Relaxed structures: Ni3In

One point defect at a time was put into Ni3In: Ni vacancy; N interstitial. The perfect cell has 32 atoms. Its lattice was held, and the atoms relaxed.

A neutral Ni vacancy in Ni3In (Pm-3m), 32-atom cell, spin-polarized, relaxed in PBE (VASP):
{"group": "P4/mmm", "cell": {"a": 7.491, "c": 7.491}, "sites": [["In", "4j", 0.2374, 0.2374, 0], ["In", "4k", 0.2539, 0.2539, 0.5], ["Ni", "1b", 0, 0, 0.5], ["Ni", "1c", 0.5, 0.5, 0], ["Ni", "1d", 0.5, 0.5, 0.5], ["Ni", "2e", 0, 0.5, 0.5], ["Ni", "2f", 0, 0.5, 0], ["Ni", "8s", 0, 0.2544, 0.2578], ["Ni", "8t", 0.2522, 0.5, 0.2435]]}

A neutral N interstitial in Ni3In (Pm-3m), 32-atom cell, spin-polarized, relaxed in PBE (VASP):
{"group": "Pm-3m", "cell": {"a": 7.491}, "sites": [["In", "8g", 0.2534, 0.2534, 0.2534], ["N", "1a", 0, 0, 0], ["Ni", "6e", 0, 0, 0.2532], ["Ni", "6f", 0.2489, 0.5, 0.5], ["Ni", "12h", 0, 0.2492, 0.5]]}
